Tetragonal SrNaInHg from first principles

SrNaInHg was derived from SrCaIn2 (Fm-3m) by replacing Ca by Na, then making a 2 + 2 superlattice of In and Hg (001) planes.

How was it computed?
Our DFT code relaxed the cell in r2SCAN, with our DFT code's soft PAW datasets, plane waves to 500 eV, Gaussian smearing of 0.1 eV. A copy was also relaxed with PBE (our DFT code) and the machine-learned potential PET-OMat-S.

Computing times, on virtual CPUs of a shared Intel Xeon (Granite Rapids) server
Method | k-points | One run
r2SCAN (our DFT code) | 6×6×2 | 79 s on 2 CPUs
r2SCAN (VASP) | 6×6×2 | not given
PBE (our DFT code) | 6×6×2 | 46 s on 1 CPU
r2SCAN+SOC (our DFT code) | 6×6×2 | 9.2 min on 4 CPUs
PET-OMat-S | n/a | under 1 s on 1 CPU
One run is the wall time to compute the 16-atom cell from scratch, at fixed geometry with those k-points, plus any analysis of its bands, orbitals and charges, which differs between methods.

A machine-learned potential finds that this structure, once disturbed, distorts and gains at least 7 meV per atom. The density of states is a broadened average over interpolated bands, and can be 20% or more from the value at the Fermi level itself.

What does the calculation predict?
Formation energy (eV/atom): r2SCAN gives −0.364, PBE gives −0.315, PET-OMat-S gives −0.322
Volume per atom (Å³): r2SCAN gives 29.09, PBE gives 30.15, PET-OMat-S gives 30.12
Bulk modulus (GPa): PBE gives 23, PET-OMat-S gives 22
Density of states within 0.4 eV of E_F (states/eV per atom): r2SCAN gives 0.57, PBE gives 0.65

It has no band gap in r2SCAN, and the states at the Fermi level are mainly Hg p and In p.

What is known of its stability?
At 0 K, PBE finds a vibration that is very soft or unstable.

Where are the atoms?
The crystal is tetragonal (P4/mmm). Its primitive cell in POSCAR format:
SrNaInHg
1.0
5.5134 0 0
0 5.5134 0
0 0 15.3112
Na Sr Hg In
4 4 4 4
Direct
0.5 0.5 0.0005
0.5 0.5 0.4995
0 0 0.25
0 0 0.75
0 0 0.0053
0 0 0.4947
0.5 0.5 0.25
0.5 0.5 0.75
0 0.5 0.1264
0.5 0 0.3736
0.5 0 0.1264
0 0.5 0.3736
0 0.5 0.628
0.5 0 0.872
0.5 0 0.628
0 0.5 0.872